Relaxed structures: W2C

Films of W2C with (001) faces were cut to different thicknesses. Each has the bulk's composition, and bare surfaces. The in-plane lattice was held at the bulk's, and all atoms relaxed.

The (001) surface of W2C (Pbcn), 5.2 Å film, relaxed in PBEsol (VASP):
12
Lattice="4.7197 0 0 0 6.0415 0 0 0 17.3511" pbc="T T F"
W 0.874 1.523 6.922
W 1.485 4.544 6.922
C 2.544 0.331 6.99
C 4.536 3.351 6.99
W 3.148 2.171 7.937
W 3.931 5.191 7.937
W 0.788 0.85 9.414
W 1.572 3.871 9.414
W 3.234 1.498 10.43
C 0.184 2.69 10.361
W 3.845 4.519 10.43
C 2.176 5.711 10.361

The (001) surface of W2C (Pbcn), 7.8 Å film, relaxed in PBEsol (VASP):
18
Lattice="4.7197 0 0 0 6.0415 0 0 0 19.9437" pbc="T T F"
W 1.101 2.189 6.796
W 1.259 5.21 6.796
C 2.52 0.765 7.235
C 4.56 3.786 7.235
W 3.478 2.332 8.24
W 3.602 5.352 8.24
W 1.146 0.747 9.105
W 1.213 3.768 9.105
C 0 2.287 9.972
C 2.36 5.308 9.972
W 3.573 0.747 10.838
W 3.506 3.768 10.838
W 1.242 2.332 11.703
W 1.118 5.352 11.703
C 2.2 0.765 12.708
C 0.16 3.786 12.708
W 3.619 2.189 13.147
W 3.461 5.21 13.147

The (001) surface of W2C (Pbcn), 10.4 Å film, relaxed in PBEsol (VASP):
24
Lattice="4.7197 0 0 0 6.0415 0 0 0 22.5364" pbc="T T F"
W 1.101 2.169 6.795
W 1.259 5.189 6.795
C 2.523 0.749 7.229
C 4.556 3.77 7.229
W 3.487 2.312 8.242
W 3.593 5.333 8.242
W 1.162 0.748 9.089
W 1.198 3.769 9.089
C 0.004 2.28 9.976
C 2.356 5.301 9.976
W 3.577 0.742 10.818
W 3.502 3.763 10.818
W 1.218 2.278 11.718
W 1.142 5.299 11.718
C 2.364 0.741 12.56
C 4.716 3.761 12.56
W 3.521 2.273 13.448
W 3.558 5.293 13.448
W 1.127 0.709 14.294
W 1.233 3.73 14.294
C 0.164 2.272 15.307
C 2.196 5.292 15.307
W 3.461 0.852 15.742
W 3.619 3.873 15.742
